Relaxed structures: ThSbSe

In ThSbSe, every Sb atom was replaced by As or Bi. Each began in the structure of ThSbSe, and the atoms and the lattice relaxed within its symmetry.

ThSbSe (P4/nmm), relaxed in PBEsol:
{"group": "P4/nmm", "origin": 2, "cell": {"a": 4.231, "c": 8.647}, "sites": [["Sb", "2a", 0.25, 0.75, 0], ["Se", "2c", 0.25, 0.25, 0.3643], ["Th", "2c", 0.25, 0.25, 0.7109]]}

ThAsSe (P4/nmm), relaxed in PBEsol:
{"group": "P4/nmm", "origin": 2, "cell": {"a": 4.076, "c": 8.443}, "sites": [["As", "2a", 0.25, 0.75, 0], ["Se", "2c", 0.25, 0.25, 0.3668], ["Th", "2c", 0.25, 0.25, 0.7313]]}

ThBiSe (P4/nmm), held on the lattice of ThSbSe, relaxed in PBEsol:
{"group": "P4/nmm", "origin": 2, "cell": {"a": 4.231, "c": 8.647}, "sites": [["Bi", "2a", 0.25, 0.75, 0], ["Se", "2c", 0.25, 0.25, 0.3603], ["Th", "2c", 0.25, 0.25, 0.6998]]}
